Relaxed structures: BiSbSTe2

Biaxial strain was applied to BiSbSTe2 in the (0001) plane. Positive strain is tensile. The atoms and the rest of the lattice relaxed, so that the only stress is the imposed one.

BiSbSTe2 (R3m), relaxed in PBEsol+D3(BJ) (GPAW):
{"group": "R3m", "cell": {"a": 4.13, "c": 28.125}, "sites": [["Bi", "3a", 0, 0, 0.5964], ["S", "3a", 0, 0, 0.7881], ["Sb", "3a", 0, 0, 0.4087], ["Te", "3a", 0, 0, 0.0079], ["Te", "3a", 0, 0, 0.1988]]}

BiSbSTe2 (R3m), relaxed in r2SCAN+D4 (VASP):
{"group": "R3m", "cell": {"a": 4.211, "c": 30.02}, "sites": [["Bi", "3a", 0, 0, 0.6003], ["S", "3a", 0, 0, 0.7803], ["Sb", "3a", 0, 0, 0.4056], ["Te", "3a", 0, 0, 0.0067], ["Te", "3a", 0, 0, 0.207]]}

BiSbSTe2 (R3m), relaxed in LDA (SIESTA):
{"group": "R3m", "cell": {"a": 4.194, "c": 28.226}, "sites": [["Bi", "3a", 0, 0, 0.5959], ["S", "3a", 0, 0, 0.7889], ["Sb", "3a", 0, 0, 0.4089], ["Te", "3a", 0, 0, 0.0077], ["Te", "3a", 0, 0, 0.1986]]}

BiSbSTe2 (R3m), -2% biaxial strain in the (0001) plane, relaxed in PBE+D3(BJ) (VASP):
{"group": "R3m", "cell": {"a": 4.113, "c": 29.559}, "sites": [["Bi", "3a", 0, 0, 0.4019], ["S", "3a", 0, 0, 0.2147], ["Sb", "3a", 0, 0, 0.5927], ["Te", "3a", 0, 0, 0.7979], ["Te", "3a", 0, 0, 0.9928]]}

BiSbSTe2 (R3m), -2% biaxial strain in the (0001) plane, relaxed in r2SCAN+D4 (VASP):
{"group": "R3m", "cell": {"a": 4.127, "c": 30.677}, "sites": [["Bi", "3a", 0, 0, 0.6007], ["S", "3a", 0, 0, 0.7804], ["Sb", "3a", 0, 0, 0.405], ["Te", "3a", 0, 0, 0.0066], ["Te", "3a", 0, 0, 0.2074]]}

BiSbSTe2 (R3m), -2% biaxial strain in the (0001) plane, relaxed in LDA (SIESTA):
{"group": "R3m", "cell": {"a": 4.11, "c": 28.856}, "sites": [["Bi", "3a", 0, 0, 0.4038], ["S", "3a", 0, 0, 0.211], ["Sb", "3a", 0, 0, 0.5916], ["Te", "3a", 0, 0, 0.8011], ["Te", "3a", 0, 0, 0.9925]]}

BiSbSTe2 (R3m), -1% biaxial strain in the (0001) plane, relaxed in PBE+D3(BJ) (VASP):
{"group": "R3m", "cell": {"a": 4.155, "c": 29.239}, "sites": [["Bi", "3a", 0, 0, 0.4021], ["S", "3a", 0, 0, 0.2147], ["Sb", "3a", 0, 0, 0.5925], ["Te", "3a", 0, 0, 0.7981], ["Te", "3a", 0, 0, 0.9927]]}

BiSbSTe2 (R3m), -1% biaxial strain in the (0001) plane, relaxed in r2SCAN+D4 (VASP):
{"group": "R3m", "cell": {"a": 4.169, "c": 30.349}, "sites": [["Bi", "3a", 0, 0, 0.6005], ["S", "3a", 0, 0, 0.7804], ["Sb", "3a", 0, 0, 0.4053], ["Te", "3a", 0, 0, 0.0066], ["Te", "3a", 0, 0, 0.2072]]}

BiSbSTe2 (R3m), -1% biaxial strain in the (0001) plane, relaxed in LDA (SIESTA):
{"group": "R3m", "cell": {"a": 4.152, "c": 28.542}, "sites": [["Bi", "3a", 0, 0, 0.5961], ["S", "3a", 0, 0, 0.7889], ["Sb", "3a", 0, 0, 0.4086], ["Te", "3a", 0, 0, 0.0076], ["Te", "3a", 0, 0, 0.1987]]}

BiSbSTe2 (R3m), +1% biaxial strain in the (0001) plane, relaxed in PBE+D3(BJ) (VASP):
{"group": "R3m", "cell": {"a": 4.239, "c": 28.598}, "sites": [["Bi", "3a", 0, 0, 0.4024], ["S", "3a", 0, 0, 0.2147], ["Sb", "3a", 0, 0, 0.5919], ["Te", "3a", 0, 0, 0.7984], ["Te", "3a", 0, 0, 0.9925]]}

BiSbSTe2 (R3m), +1% biaxial strain in the (0001) plane, relaxed in r2SCAN+D4 (VASP):
{"group": "R3m", "cell": {"a": 4.253, "c": 29.685}, "sites": [["Bi", "3a", 0, 0, 0.3999], ["S", "3a", 0, 0, 0.2196], ["Sb", "3a", 0, 0, 0.5941], ["Te", "3a", 0, 0, 0.7932], ["Te", "3a", 0, 0, 0.9932]]}

BiSbSTe2 (R3m), +1% biaxial strain in the (0001) plane, relaxed in LDA (SIESTA):
{"group": "R3m", "cell": {"a": 4.236, "c": 27.907}, "sites": [["Bi", "3a", 0, 0, 0.5958], ["S", "3a", 0, 0, 0.7889], ["Sb", "3a", 0, 0, 0.4091], ["Te", "3a", 0, 0, 0.0078], ["Te", "3a", 0, 0, 0.1984]]}

BiSbSTe2 (R3m), +2% biaxial strain in the (0001) plane, relaxed in PBE+D3(BJ) (VASP):
{"group": "R3m", "cell": {"a": 4.281, "c": 28.261}, "sites": [["Bi", "3a", 0, 0, 0.4026], ["S", "3a", 0, 0, 0.2147], ["Sb", "3a", 0, 0, 0.5916], ["Te", "3a", 0, 0, 0.7987], ["Te", "3a", 0, 0, 0.9924]]}

BiSbSTe2 (R3m), +2% biaxial strain in the (0001) plane, relaxed in PBEsol+D3(BJ) (GPAW):
{"group": "R3m", "cell": {"a": 4.212, "c": 27.491}, "sites": [["Bi", "3a", 0, 0, 0.5962], ["S", "3a", 0, 0, 0.788], ["Sb", "3a", 0, 0, 0.4092], ["Te", "3a", 0, 0, 0.0081], ["Te", "3a", 0, 0, 0.1986]]}

BiSbSTe2 (R3m), +2% biaxial strain in the (0001) plane, relaxed in r2SCAN+D4 (VASP):
{"group": "R3m", "cell": {"a": 4.295, "c": 29.337}, "sites": [["Bi", "3a", 0, 0, 0.5999], ["S", "3a", 0, 0, 0.7804], ["Sb", "3a", 0, 0, 0.4063], ["Te", "3a", 0, 0, 0.0068], ["Te", "3a", 0, 0, 0.2065]]}

BiSbSTe2 (R3m), +2% biaxial strain in the (0001) plane, relaxed in LDA (SIESTA):
{"group": "R3m", "cell": {"a": 4.278, "c": 27.582}, "sites": [["Bi", "3a", 0, 0, 0.5956], ["S", "3a", 0, 0, 0.7888], ["Sb", "3a", 0, 0, 0.4094], ["Te", "3a", 0, 0, 0.0079], ["Te", "3a", 0, 0, 0.1983]]}

BiSbSTe2 (R3m), +2% biaxial strain in the (0001) plane, other dimensions held, relaxed in PBE+D3(BJ) (VASP):
{"group": "R3m", "cell": {"a": 4.281, "c": 28.927}, "sites": [["Bi", "3a", 0, 0, 0.4016], ["S", "3a", 0, 0, 0.2165], ["Sb", "3a", 0, 0, 0.5926], ["Te", "3a", 0, 0, 0.7966], ["Te", "3a", 0, 0, 0.9927]]}

BiSbSTe2 (R3m), +2% biaxial strain in the (0001) plane, other dimensions held, relaxed in r2SCAN+D4 (VASP):
{"group": "R3m", "cell": {"a": 4.295, "c": 30.022}, "sites": [["Bi", "3a", 0, 0, 0.6011], ["S", "3a", 0, 0, 0.7784], ["Sb", "3a", 0, 0, 0.4051], ["Te", "3a", 0, 0, 0.0066], ["Te", "3a", 0, 0, 0.2088]]}

BiSbSTe2 (R3m), +2% biaxial strain in the (0001) plane, other dimensions held, relaxed in LDA (SIESTA):
{"group": "R3m", "cell": {"a": 4.278, "c": 28.227}, "sites": [["Bi", "3a", 0, 0, 0.5962], ["S", "3a", 0, 0, 0.7876], ["Sb", "3a", 0, 0, 0.4088], ["Te", "3a", 0, 0, 0.0077], ["Te", "3a", 0, 0, 0.1998]]}
